Relaxed structures: NiP2SnSe6

In NiP2SnSe6, every Sn atom was replaced by Si, Ti or Ge. Each began in the structure of NiP2SnSe6, and the atoms and the lattice relaxed within its symmetry.

NiP2SnSe6 (C2), spin-polarized, relaxed in vdW-DF-C09 (SIESTA):
{"group": "C2", "cell": {"a": 6.489, "b": 11.285, "c": 6.825, "beta": 107.44}, "sites": [["Ni", "2a", 0, 0.3336, 0], ["P", "4c", 0.0549, 0.0011, 0.1726], ["Se", "4c", 0.2093, 0.1804, 0.2675], ["Se", "4c", 0.2105, 0.3465, 0.7417], ["Se", "4c", 0.2496, 0.472, 0.2631], ["Sn", "2a", 0, 0.6665, 0]]}

NiP2TiSe6 (C2), unstable to distortion according to a learned potential, relaxed in vdW-DF-C09 (SIESTA):
{"group": "C2", "cell": {"a": 6.161, "b": 10.935, "c": 6.822, "beta": 104.94}, "sites": [["Ni", "2a", 0, 0.4161, 0], ["P", "4c", 0.0731, 0.9913, 0.1692], ["Se", "4c", 0.2259, 0.3136, 0.7815], ["Se", "4c", 0.2313, 0.664, 0.7379], ["Se", "4c", 0.2494, 0.0023, 0.7204], ["Ti", "2a", 0, 0.6417, 0]]}

NiP2GeSe6 (C2), spin-polarized, relaxed in vdW-DF-C09 (SIESTA):
{"group": "C2", "cell": {"a": 6.357, "b": 11.044, "c": 6.823, "beta": 107.31}, "sites": [["Ge", "2a", 0, 0.6671, 0], ["Ni", "2a", 0, 0.3331, 0], ["P", "4c", 0.0552, 0.0006, 0.171], ["Se", "4c", 0.2199, 0.3376, 0.7444], ["Se", "4c", 0.2272, 0.1802, 0.2614], ["Se", "4c", 0.2406, 0.4814, 0.2587]]}

NiP2GeSe6 (C2), held on the lattice of NiP2SnSe6, spin-polarized, relaxed in rev-vdW-DF2 (VASP):
{"group": "C2", "cell": {"a": 6.484, "b": 11.26, "c": 6.928, "beta": 107.25}, "sites": [["Ge", "2a", 0, 0.6676, 0], ["Ni", "2a", 0, 0.3331, 0], ["P", "4c", 0.0534, 0.0003, 0.1675], ["Se", "4c", 0.2182, 0.177, 0.2524], ["Se", "4c", 0.2247, 0.3418, 0.7516], ["Se", "4c", 0.2439, 0.4805, 0.2497]]}

NiP2GeSe6 (C2), held on the lattice of NiP2SnSe6, spin-polarized, relaxed in vdW-DF-C09 (SIESTA):
{"group": "C2", "cell": {"a": 6.491, "b": 11.275, "c": 6.827, "beta": 107.55}, "sites": [["Ge", "2a", 0, 0.6673, 0], ["Ni", "2a", 0, 0.3333, 0], ["P", "4c", 0.0549, 0.0005, 0.171], ["Se", "4c", 0.2217, 0.3401, 0.7479], ["Se", "4c", 0.2218, 0.1785, 0.2575], ["Se", "4c", 0.2428, 0.4806, 0.2547]]}
